Relaxed structures: InB3Sb2As2

In InB3Sb2As2, every B atom was replaced by Al or Ga. Each began in the structure of InB3Sb2As2, and the atoms and the lattice relaxed within its symmetry.

InB3Sb2As2 (Amm2), relaxed in OFR2 (VASP):
{"group": "Amm2", "cell": {"a": 3.647, "b": 7.749, "c": 10.985}, "sites": [["As", "4e", 0.5, 0.2197, 0.6338], ["B", "2b", 0.5, 0, 0.5109], ["B", "4d", 0, 0.2434, 0.74], ["In", "2b", 0.5, 0, 0.0215], ["Sb", "2a", 0, 0, 0.3734], ["Sb", "2a", 0, 0, 0.8468]]}

InB3Sb2As2 (Amm2), relaxed in HSE06 (our DFT code):
{"group": "Amm2", "cell": {"a": 3.651, "b": 7.719, "c": 10.932}, "sites": [["As", "4e", 0.5, 0.2201, 0.634], ["B", "2b", 0.5, 0, 0.5115], ["B", "4d", 0, 0.2427, 0.74], ["In", "2b", 0.5, 0, 0.0202], ["Sb", "2a", 0, 0, 0.3739], ["Sb", "2a", 0, 0, 0.8464]]}

InB3Sb2As2 (Amm2), relaxed in HISS (our DFT code):
{"group": "Amm2", "cell": {"a": 3.679, "b": 7.645, "c": 10.846}, "sites": [["As", "4e", 0.5, 0.2221, 0.6342], ["B", "2b", 0.5, 0, 0.5114], ["B", "4d", 0, 0.243, 0.7404], ["In", "2b", 0.5, 0, 0.017], ["Sb", "2a", 0, 0, 0.3747], ["Sb", "2a", 0, 0, 0.8478]]}

InB3Sb2As2 (Amm2), relaxed in AM05 (SIESTA):
{"group": "Amm2", "cell": {"a": 3.649, "b": 7.796, "c": 11.007}, "sites": [["As", "4e", 0.5, 0.2181, 0.6339], ["B", "2b", 0.5, 0, 0.51], ["B", "4d", 0, 0.2429, 0.7403], ["In", "2b", 0.5, 0, 0.0228], ["Sb", "2a", 0, 0, 0.3727], ["Sb", "2a", 0, 0, 0.8462]]}

InAl3Sb2As2 (Amm2), relaxed in r2SCAN (our DFT code):
{"group": "Amm2", "cell": {"a": 4.247, "b": 8.544, "c": 12.066}, "sites": [["Al", "2b", 0.5, 0, 0.5091], ["Al", "4d", 0, 0.2497, 0.2408], ["As", "4e", 0.5, 0.2396, 0.6297], ["In", "2b", 0.5, 0, 0.0101], ["Sb", "2a", 0, 0, 0.3745], ["Sb", "2a", 0, 0, 0.8655]]}

InAl3Sb2As2 (Amm2), relaxed in HSE06 (our DFT code):
{"group": "Amm2", "cell": {"a": 4.246, "b": 8.538, "c": 12.061}, "sites": [["Al", "2b", 0.5, 0, 0.509], ["Al", "4d", 0, 0.2496, 0.241], ["As", "4e", 0.5, 0.2399, 0.6296], ["In", "2b", 0.5, 0, 0.0098], ["Sb", "2a", 0, 0, 0.3745], ["Sb", "2a", 0, 0, 0.8656]]}

InAl3Sb2As2 (Amm2), relaxed in HISS (our DFT code):
{"group": "Amm2", "cell": {"a": 4.228, "b": 8.496, "c": 12.006}, "sites": [["Al", "2b", 0.5, 0, 0.5091], ["Al", "4d", 0, 0.2496, 0.2409], ["As", "4e", 0.5, 0.2404, 0.6294], ["In", "2b", 0.5, 0, 0.0096], ["Sb", "2a", 0, 0, 0.3747], ["Sb", "2a", 0, 0, 0.8659]]}

InGa3Sb2As2 (Amm2), relaxed in PBEsol (our DFT code):
{"group": "Amm2", "cell": {"a": 4.224, "b": 8.497, "c": 12.02}, "sites": [["As", "4e", 0.5, 0.24, 0.6291], ["Ga", "2b", 0.5, 0, 0.5081], ["Ga", "4d", 0, 0.2499, 0.7416], ["In", "2b", 0.5, 0, 0.0105], ["Sb", "2a", 0, 0, 0.3743], ["Sb", "2a", 0, 0, 0.8657]]}

InGa3Sb2As2 (Amm2), relaxed in OFR2 (VASP):
{"group": "Amm2", "cell": {"a": 4.211, "b": 8.477, "c": 11.995}, "sites": [["As", "4e", 0.5, 0.2396, 0.6291], ["Ga", "2b", 0.5, 0, 0.5078], ["Ga", "4d", 0, 0.2496, 0.7418], ["In", "2b", 0.5, 0, 0.0106], ["Sb", "2a", 0, 0, 0.374], ["Sb", "2a", 0, 0, 0.8658]]}

InGa3Sb2As2 (Amm2), relaxed in HSE06 (our DFT code):
{"group": "Amm2", "cell": {"a": 4.243, "b": 8.53, "c": 12.068}, "sites": [["As", "4e", 0.5, 0.2403, 0.629], ["Ga", "2b", 0.5, 0, 0.508], ["Ga", "4d", 0, 0.2495, 0.7418], ["In", "2b", 0.5, 0, 0.01], ["Sb", "2a", 0, 0, 0.3743], ["Sb", "2a", 0, 0, 0.8661]]}

InGa3Sb2As2 (Amm2), relaxed in HISS (our DFT code):
{"group": "Amm2", "cell": {"a": 4.211, "b": 8.468, "c": 11.984}, "sites": [["As", "4e", 0.5, 0.2405, 0.6289], ["Ga", "2b", 0.5, 0, 0.5082], ["Ga", "4d", 0, 0.2497, 0.7419], ["In", "2b", 0.5, 0, 0.0099], ["Sb", "2a", 0, 0, 0.3744], ["Sb", "2a", 0, 0, 0.8659]]}

InGa3Sb2As2 (Amm2), relaxed in AM05 (SIESTA):
{"group": "Amm2", "cell": {"a": 4.262, "b": 8.566, "c": 12.12}, "sites": [["As", "4e", 0.5, 0.2404, 0.629], ["Ga", "2b", 0.5, 0, 0.5079], ["Ga", "4d", 0, 0.2499, 0.742], ["In", "2b", 0.5, 0, 0.0098], ["Sb", "2a", 0, 0, 0.3745], ["Sb", "2a", 0, 0, 0.8659]]}
